Relaxed structures: PbO

In PbO, every Pb atom was replaced by Sr, Sn or Ba. Each began in the structure of PbO, and the atoms and the lattice relaxed within its symmetry.

PbO (P4/nmm), relaxed in PBE+D3(BJ) (VASP):
{"group": "P4/nmm", "origin": 2, "cell": {"a": 4.037, "c": 4.965}, "sites": [["O", "2a", 0.25, 0.75, 0], ["Pb", "2c", 0.25, 0.25, 0.7607]]}

SrO (P4/nmm), unstable to distortion according to a learned potential, relaxed in PBE+D3(BJ) (VASP):
{"group": "P4/nmm", "origin": 2, "cell": {"a": 4.431, "c": 3.417}, "sites": [["O", "2a", 0.25, 0.75, 0], ["Sr", "2c", 0.25, 0.25, 0.696]]}

SrO (P4/nmm), unstable to distortion according to a learned potential, relaxed in optB88-vdW (SIESTA):
{"group": "P4/nmm", "origin": 2, "cell": {"a": 4.443, "c": 3.397}, "sites": [["O", "2a", 0.25, 0.75, 0], ["Sr", "2c", 0.25, 0.25, 0.6862]]}

SnO (P4/nmm), relaxed in optB88-vdW (SIESTA):
{"group": "P4/nmm", "origin": 2, "cell": {"a": 3.916, "c": 5.007}, "sites": [["O", "2a", 0.25, 0.75, 0], ["Sn", "2c", 0.25, 0.25, 0.7655]]}

BaO (P4/nmm), unstable to distortion according to a learned potential, relaxed in optB88-vdW (SIESTA):
{"group": "P4/nmm", "origin": 2, "cell": {"a": 4.701, "c": 3.721}, "sites": [["Ba", "2c", 0.25, 0.25, 0.6968], ["O", "2a", 0.25, 0.75, 0]]}

BaO (P4/nmm), held on the lattice of PbO, relaxed in PBE+D3(BJ) (VASP):
{"group": "P4/nmm", "origin": 2, "cell": {"a": 4.037, "c": 4.965}, "sites": [["Ba", "2c", 0.25, 0.25, 0.7408], ["O", "2a", 0.25, 0.75, 0]]}

BaO (P4/nmm), held on the lattice of PbO, relaxed in optB88-vdW (SIESTA):
{"group": "P4/nmm", "origin": 2, "cell": {"a": 4.116, "c": 5.068}, "sites": [["Ba", "2c", 0.25, 0.25, 0.7453], ["O", "2a", 0.25, 0.75, 0]]}
